Relaxed structures: MgScCu2

In MgScCu2, one Cu atom in 16 was replaced by Zn or Au. All runs used one cell of 32 atoms, in which the atoms and the lattice relaxed.

MgScCu2 (P4/mmm), relaxed in PBEsol (VASP):
{"group": "P4/mmm", "cell": {"a": 3.172, "c": 6.359}, "sites": [["Cu", "2h", 0.5, 0.5, 0.2454], ["Mg", "1b", 0, 0, 0.5], ["Sc", "1a", 0, 0, 0]]}

Zn substituting for Cu in MgScCu2 (P4/mmm), 1 in 16, relaxed in r2SCAN (VASP):
{"group": "I4mm", "cell": {"a": 9.044, "c": 12.798}, "sites": [["Cu", "2a", 0, 0, 0.3729], ["Cu", "2a", 0, 0, 0.6249], ["Cu", "2a", 0, 0, 0.8739], ["Cu", "4b", 0, 0.5, 0.1221], ["Cu", "4b", 0, 0.5, 0.3776], ["Cu", "8c", 0.2487, 0.2487, 0.1237], ["Cu", "8c", 0.2497, 0.2497, 0.8757], ["Mg", "8d", 0, 0.2502, 0.7493], ["Mg", "8d", 0, 0.2559, 0.2518], ["Sc", "8d", 0, 0.2488, 0.5002], ["Sc", "8d", 0, 0.2511, 0.9984], ["Zn", "2a", 0, 0, 0.1324]]}

Zn substituting for Cu in MgScCu2 (P4/mmm), 1 in 16, relaxed in PBEsol (VASP):
{"group": "I4mm", "cell": {"a": 9.001, "c": 12.721}, "sites": [["Cu", "2a", 0, 0, 0.3742], ["Cu", "2a", 0, 0, 0.627], ["Cu", "2a", 0, 0, 0.8754], ["Cu", "4b", 0, 0.5, 0.1302], ["Cu", "4b", 0, 0.5, 0.3701], ["Cu", "8c", 0.2486, 0.2486, 0.1283], ["Cu", "8c", 0.2497, 0.2497, 0.3723], ["Mg", "8d", 0, 0.2502, 0.5007], ["Mg", "8d", 0, 0.2561, 0.9982], ["Sc", "8d", 0, 0.2487, 0.7498], ["Sc", "8d", 0, 0.2509, 0.2515], ["Zn", "2a", 0, 0, 0.1193]]}

Au substituting for Cu in MgScCu2 (P4/mmm), 1 in 16, relaxed in r2SCAN (VASP):
{"group": "I4mm", "cell": {"a": 9.053, "c": 12.811}, "sites": [["Au", "2a", 0, 0, 0.1289], ["Cu", "2a", 0, 0, 0.3726], ["Cu", "2a", 0, 0, 0.6269], ["Cu", "2a", 0, 0, 0.871], ["Cu", "4b", 0, 0.5, 0.1221], ["Cu", "4b", 0, 0.5, 0.3776], ["Cu", "8c", 0.2487, 0.2487, 0.624], ["Cu", "8c", 0.2493, 0.2493, 0.8761], ["Mg", "8d", 0, 0.2512, 0.7497], ["Mg", "8d", 0, 0.2551, 0.2518], ["Sc", "8d", 0, 0.2484, 0.5003], ["Sc", "8d", 0, 0.2522, 0.9986]]}

Au substituting for Cu in MgScCu2 (P4/mmm), 1 in 16, relaxed in PBEsol (VASP):
{"group": "I4mm", "cell": {"a": 9.005, "c": 12.743}, "sites": [["Au", "2a", 0, 0, 0.1278], ["Cu", "2a", 0, 0, 0.3737], ["Cu", "2a", 0, 0, 0.6251], ["Cu", "2a", 0, 0, 0.8733], ["Cu", "4b", 0, 0.5, 0.12], ["Cu", "4b", 0, 0.5, 0.3797], ["Cu", "8c", 0.2491, 0.2491, 0.622], ["Cu", "8c", 0.2493, 0.2493, 0.878], ["Mg", "8d", 0, 0.2511, 0.7496], ["Mg", "8d", 0, 0.2555, 0.2518], ["Sc", "8d", 0, 0.2482, 0.5003], ["Sc", "8d", 0, 0.2522, 0.9985]]}
